Relaxed structures: WVO4

Films of WVO4 were cut with (010) or (100) faces. Each has the bulk's composition, and bare surfaces. Indices refer to the conventional cell of the ordered crystal (Pmn21). The in-plane lattice was held at the bulk's, and all atoms relaxed.

WVO4 (Pmn21), spin-polarized, relaxed in PBEsol (doubtful):
{"group": "Pmn2_1", "cell": {"a": 2.789, "b": 9.436, "c": 4.734}, "sites": [["O", "2a", 0, 0.2647, 0.715], ["O", "2a", 0, 0.4806, 0.2758], ["O", "2a", 0, 0.7748, 0.704], ["O", "2a", 0, 0.9799, 0.309], ["V", "2a", 0, 0.112, 0.0057], ["W", "2a", 0, 0.6356, 0.9905]]}

The (010) surface of WVO4 (Pmn21), 9.4 Å film, spin-polarized, relaxed in r2SCAN (doubtful):
12
Lattice="4.7398 0 0 0 2.8386 0 0 0 22.0741" pbc="T T F"
O 4.158 1.419 6.418
W 4.582 0 7.672
O 1.095 1.419 8.271
O 3.302 0 8.933
V 2.228 1.419 10.001
O 1.225 0 10.762
O 3.595 1.419 11.312
V 4.598 0 12.073
O 0.932 1.419 13.142
O 3.465 0 13.803
W 2.212 1.419 14.402
O 1.788 0 15.656

The (010) surface of WVO4 (Pmn21), 9.4 Å film, spin-polarized, relaxed in PBEsol:
12
Lattice="4.7343 0 0 0 2.7881 0 0 0 22.0741" pbc="T T F"
O 4.166 1.394 6.385
W 4.573 0 7.679
O 1.094 1.394 8.318
O 3.273 0 8.943
V 2.233 1.394 9.992
O 1.231 0 10.774
O 3.599 1.394 11.3
V 4.6 0 12.082
O 0.905 1.394 13.132
O 3.461 0 13.756
W 2.206 1.394 14.395
O 1.799 0 15.689
